YNaPb2S4 (P2/m)

This crystal was derived from YAgSn2S4 (P2/m) by replacing Ag by Na, then replacing Sn by Pb.

We optimised the atoms and lattice with plane-wave HSE06 in VASP, keeping the symmetry. For comparison we relaxed it with r2SCAN (VASP) and the machine-learned potential PET-MAD-S 1.6.

Computing times, on virtual CPUs of a shared Intel Xeon server
Method | k-points | One run
HSE06 (VASP) | 3×4×3 | 6.8 min on 16 CPUs
r2SCAN (VASP) | 4×6×4 | 5.1 min on 1 CPU
LAK (VASP) | 4×6×4 | 6.9 min on 1 CPU
SCAN+rVV10 (VASP) | 4×6×4 | 4.7 min on 2 CPUs
r2SCAN50 (VASP) | 2×4×2 | 4.7 min on 8 CPUs
PET-MAD-S 1.6 | n/a | under 1 s on 1 CPU
One run is the wall time to compute the 8-atom cell from scratch, at fixed geometry with those k-points, plus any analysis of its bands, orbitals and charges, which differs between methods. Semilocal runs correct the energies, forces and stresses of HSE06 (VASP) for a coarse k-mesh, and a single run's time leaves them out.

Spin-orbit coupling is left out of the properties listed below, though the crystal holds Pb. The formation energy's elemental references include the S8 molecule. The HSE06 k-mesh is coarse, which can put its gap about 0.05 eV off.

Property | HSE06 | r2SCAN | PET-MAD-S 1.6
Band gap (eV) | 1.92 | 1.62 | n/a
Formation energy (eV/atom) | −1.238 | −1.362 | −1.387
Volume per atom (Å³) | 24.37 | 24.42 | 24.48
Bulk modulus (GPa) | n/a | n/a | 56
Harmonic-mean hole mass (m_e) | n/a | 0.42 | n/a

r2SCAN50 typically makes a semiconductor's gap 2.2 eV too wide. The hybrid r2SCAN50 in the program VASP disagrees on the band gap, giving 3.98 eV. LDA in the program VASP disagrees on the band gap, giving 1.06 eV.

At 0 K, PET-MAD-S 1.6 finds no imaginary vibration in a supercell of 16 atoms.

The crystal is monoclinic (P2/m). Its primitive cell in fractional coordinates:
a, b, c = 7.045, 4.087, 7.137 Å; α, β, γ = 90°, 108.39°, 90°
S 0.2662 0 0.7733
S 0.7338 0 0.2267
S 0.2591 0.5 0.2352
S 0.7409 0.5 0.7648
Y 0.5 0.5 0
Na 0 0 0
Pb 0 0.5 0.5
Pb 0.5 0 0.5

Na has 6 S at 2.84 to 2.90 Å; Y has 6 S at 2.74 to 2.80 Å; Pb has 6 S at 2.92 to 3.03 Å.